Relaxed structures: Ti2Pt3Se10

One point defect at a time was put into Ti2Pt3Se10: Ti vacancy; Pt-on-Ti antisite; Se vacancy (site 1 of 5). The perfect cell has 45 atoms. Its lattice was held, and the atoms relaxed.

A neutral Ti vacancy in Ti2Pt3Se10 (P-3m1), 45-atom cell, relaxed in PBE+D3(BJ) (VASP):
{"group": "P31m", "cell": {"a": 6.366, "c": 26.36}, "sites": [["Pt", "1a", 0, 0, 0.3095], ["Pt", "1a", 0, 0, 0.5036], ["Pt", "1a", 0, 0, 0.6966], ["Pt", "2b", "1/3", "2/3", 0.3096], ["Pt", "2b", "1/3", "2/3", 0.5036], ["Pt", "2b", "1/3", "2/3", 0.6961], ["Se", "3c", 0, 0.3258, 0.9395], ["Se", "3c", 0, 0.3325, 0.1581], ["Se", "3c", 0, 0.3334, 0.36], ["Se", "3c", 0, 0.3335, 0.5545], ["Se", "3c", 0, 0.3368, 0.7484], ["Se", "3c", 0, 0.6581, 0.8343], ["Se", "3c", 0, 0.6651, 0.0457], ["Se", "3c", 0, 0.6667, 0.2585], ["Se", "3c", 0, 0.6668, 0.4529], ["Se", "3c", 0, 0.6669, 0.6459], ["Ti", "1a", 0, 0, 0.1011], ["Ti", "2b", "1/3", "2/3", 0.1015], ["Ti", "2b", "1/3", "2/3", 0.8907]]}

A neutral Pt-on-Ti antisite in Ti2Pt3Se10 (P-3m1), 45-atom cell, relaxed in PBE+D3(BJ) (VASP):
{"group": "P31m", "cell": {"a": 6.366, "c": 26.36}, "sites": [["Pt", "1a", 0, 0, 0.3099], ["Pt", "1a", 0, 0, 0.5004], ["Pt", "1a", 0, 0, 0.6913], ["Pt", "1a", 0, 0, 0.8913], ["Pt", "2b", "1/3", "2/3", 0.31], ["Pt", "2b", "1/3", "2/3", 0.5004], ["Pt", "2b", "1/3", "2/3", 0.6907], ["Se", "3c", 0, 0.3293, 0.9471], ["Se", "3c", 0, 0.3332, 0.3602], ["Se", "3c", 0, 0.3332, 0.1629], ["Se", "3c", 0, 0.3334, 0.551], ["Se", "3c", 0, 0.3352, 0.7417], ["Se", "3c", 0, 0.6661, 0.0509], ["Se", "3c", 0, 0.6666, 0.2592], ["Se", "3c", 0, 0.6667, 0.4499], ["Se", "3c", 0, 0.6669, 0.8366], ["Se", "3c", 0, 0.6674, 0.6405], ["Ti", "1a", 0, 0, 0.1069], ["Ti", "2b", "1/3", "2/3", 0.1063], ["Ti", "2b", "1/3", "2/3", 0.8928]]}

A neutral Se vacancy (site 1 of 5) in Ti2Pt3Se10 (P-3m1), 45-atom cell, relaxed in PBE+D3(BJ) (VASP):
{"group": "P31m", "cell": {"a": 6.366, "c": 26.36}, "sites": [["Pt", "3c", 0, 0.3334, 0.3109], ["Pt", "3c", 0, 0.3335, 0.4989], ["Pt", "3c", 0, 0.3344, 0.6875], ["Se", "1a", 0, 0, 0.0541], ["Se", "1a", 0, 0, 0.2603], ["Se", "1a", 0, 0, 0.4486], ["Se", "1a", 0, 0, 0.638], ["Se", "2b", "1/3", "2/3", 0.053], ["Se", "2b", "1/3", "2/3", 0.2602], ["Se", "2b", "1/3", "2/3", 0.4484], ["Se", "2b", "1/3", "2/3", 0.6372], ["Se", "2b", "1/3", "2/3", 0.836], ["Se", "3c", 0, 0.6667, 0.361], ["Se", "3c", 0, 0.6669, 0.5493], ["Se", "3c", 0, 0.6671, 0.1653], ["Se", "3c", 0, 0.6701, 0.7386], ["Se", "3c", 0, 0.7021, 0.9473], ["Ti", "3c", 0, 0.3351, 0.1089], ["Ti", "3c", 0, 0.3921, 0.8966]]}
